Monoclinic Pb4Hf3TiO12 from first principles

The starting structure is that of Pb4Zr3TiO12 (Pm), with Zr replaced by Hf.

Structure relaxed by HSE06 in our DFT code. Also run on that structure: GAM (VASP). Relaxed separately: the machine-learned potential SevenNet-l3i5 and PBEsol (our DFT code).

Computing times, on virtual CPUs of a shared AMD EPYC server
Method | k-points | One run
HSE06 (our DFT code) | 5×2×4 | 94 s on 4 CPUs
PBEsol (our DFT code) | 5×2×4 | 63 s on 1 CPU
r2SCAN (our DFT code) | 5×2×4 | 1.9 min on 1 CPU
GAM (VASP) | 5×2×4 | not given
r2SCAN+rVV10 (our DFT code) | 5×2×4 | 77 s on 4 CPUs
DD-PBE0 (our DFT code) | 3×1×2 | 67 s on 1 CPU
SevenNet-l3i5 | n/a | under 1 s on 1 CPU
One run is the wall time to compute the 20-atom cell from scratch, at fixed geometry with those k-points, plus any analysis of its bands, orbitals and charges, which differs between methods. One run of DD-PBE0 (our DFT code) leaves out the run for its permittivity.

GAM is a nonseparable gradient functional of the Minnesota family, made for molecules, including those with transition metals.

Property | Method and value
Formation energy (eV/atom) | HSE06 gives −2.519, SevenNet-l3i5 gives −2.507, PBEsol gives −2.520
Bulk modulus (GPa) | SevenNet-l3i5 gives 121, PBEsol gives 135
Mean electronic permittivity | GAM gives 5.76
Shear modulus (GPa) | SevenNet-l3i5 gives 53, PBEsol gives 58

At 0 K, PBEsol finds no imaginary vibration at the zone centre, though SevenNet-l3i5 finds it unstable, with imaginary vibration in a supercell of 80 atoms (down to 53i cm⁻¹).

The crystal is monoclinic, Pm (No. 6), with a = 4.181 Å, b = 11.532 Å, c = 5.797 Å, β = 91.0°. Its sites are O 2c (0.014, 0.3792, 0.748), 2c (0.018, 0.1211, 0.246), 2c (0.024, 0.1170, 0.768), 2c (0.015, 0.3656, 0.251), 1b (0.489, 1/2, 0.987), 2c (0.488, 0.2410, 0.494), 1a (0.524, 0, 0.003); Ti 1a (0.945, 0, 0.027); Hf 2c (0.969, 0.2461, 0.524), 1b (0.970, 1/2, 0.027); Pb 1b (0.416, 1/2, 0.575), 2c (0.406, 0.2394, 0.062), 1a (0.410, 0, 0.570). Hf has 6 O at 2.01 to 2.18 Å; Ti has 5 O at 1.77 to 2.05 Å; Pb has 3 O at 2.39 to 2.55 Å.